Tetragonal W4Nb7Mo from first principles

This crystal was derived from TaMo2 (P4/mmm) by replacing 87.5% of the Mo by Nb in an ordered pattern, then replacing Ta by W.

How was it computed?
We optimised the atoms and lattice with plane-wave PBEsol, keeping the symmetry. For comparison we relaxed it with the hybrid HSE06 and the machine-learned potential SevenNet-l3i5.

Computing times, on virtual CPUs of a shared AMD EPYC server
Method | k-points | One run
PBEsol | 6×6×6 | 41 s on 1 CPU
r2SCAN | 6×6×6 | 59 s on 1 CPU
HSE06 | 6×6×6 | 48 s on 8 CPUs
SevenNet-l3i5 | n/a | under 1 s on 1 CPU
One run is the wall time to compute the 12-atom cell from scratch, at fixed geometry with those k-points, plus any analysis of its bands, orbitals and charges, which differs between methods.

PBEsol: This metal's shear constants change too much with the k-mesh or smearing to give. HSE06 tends to make a metal's bands too wide and its moments too large, so a GGA is often nearer to measurement. The density of states is a broadened average over interpolated bands, and can be 20% or more from the value at the Fermi level itself.

What does the calculation predict?
Property | PBEsol | HSE06 | SevenNet-l3i5
Formation energy (eV/atom) | −0.053 | −0.043 | −0.089
Volume per atom (Å³) | 16.59 | 16.80 | 17.29
Bulk modulus (GPa) | 235 | n/a | 225
Density of states within 0.4 eV of E_F (states/eV per atom) | 0.81 | 0.70 | n/a
Highest phonon at Γ (cm⁻¹) | 249 | 250 | 199

It has no band gap in PBEsol, and the states at the Fermi level are mainly Nb d and W d. It has none in HSE06 either.

What is known of its stability?
At 0 K, PBEsol finds no imaginary vibration at the zone centre.

Where are the atoms?
The crystal is tetragonal (I4/mmm). Its primitive cell in POSCAR format:
W4Nb7Mo
1.0
-3.2105 3.2105 0
-3.2105 -3.2105 0
3.2105 0 9.6589
Mo Nb W
1 7 4
Direct
0 0 0
0.5 0.5 0
0.25 0.75 0.5
0.75 0.25 0.5
0.0842 0.5842 0.1685
0.5842 0.0842 0.1685
0.4158 0.9158 0.8315
0.9158 0.4158 0.8315
0.1673 0.1673 0.3346
0.6663 0.6663 0.3326
0.3337 0.3337 0.6674
0.8327 0.8327 0.6654